Relaxed structures: Ge3Si5

In Ge3Si5, every Ge atom was replaced by C or Sn. Each began in the structure of Ge3Si5, and the atoms and the lattice relaxed within its symmetry.

C3Si5 (P3m1), unstable to distortion according to a learned potential, relaxed in PBE (VASP):
{"group": "P3m1", "cell": {"a": 2.761, "c": 14.468}, "sites": [["C", "1a", 0, 0, 0.6972], ["C", "1c", "2/3", "1/3", 0.5115], ["C", "1c", "2/3", "1/3", 0.7301], ["Si", "1a", 0, 0, 0.0369], ["Si", "1a", 0, 0, 0.2121], ["Si", "1a", 0, 0, 0.5629], ["Si", "1c", "2/3", "1/3", 0.3819], ["Si", "1c", "2/3", "1/3", 0.8674]]}

Sn3Si5 (P3m1), unstable to distortion according to a learned potential, relaxed in PBE (VASP):
{"group": "P3m1", "cell": {"a": 4.122, "c": 13.902}, "sites": [["Si", "1a", 0, 0, 0.0424], ["Si", "1a", 0, 0, 0.214], ["Si", "1a", 0, 0, 0.5208], ["Si", "1c", "2/3", "1/3", 0.2613], ["Si", "1c", "2/3", "1/3", 0.9958], ["Sn", "1a", 0, 0, 0.7072], ["Sn", "1c", "2/3", "1/3", 0.4512], ["Sn", "1c", "2/3", "1/3", 0.8073]]}

Sn3Si5 (P3m1), held on the lattice of Ge3Si5, relaxed in PBE (VASP):
{"group": "P3m1", "cell": {"a": 3.92, "c": 12.946}, "sites": [["Si", "1a", 0, 0, 0.0405], ["Si", "1a", 0, 0, 0.2163], ["Si", "1a", 0, 0, 0.5184], ["Si", "1c", "2/3", "1/3", 0.0035], ["Si", "1c", "2/3", "1/3", 0.2554], ["Sn", "1a", 0, 0, 0.7057], ["Sn", "1c", "2/3", "1/3", 0.4471], ["Sn", "1c", "2/3", "1/3", 0.8131]]}
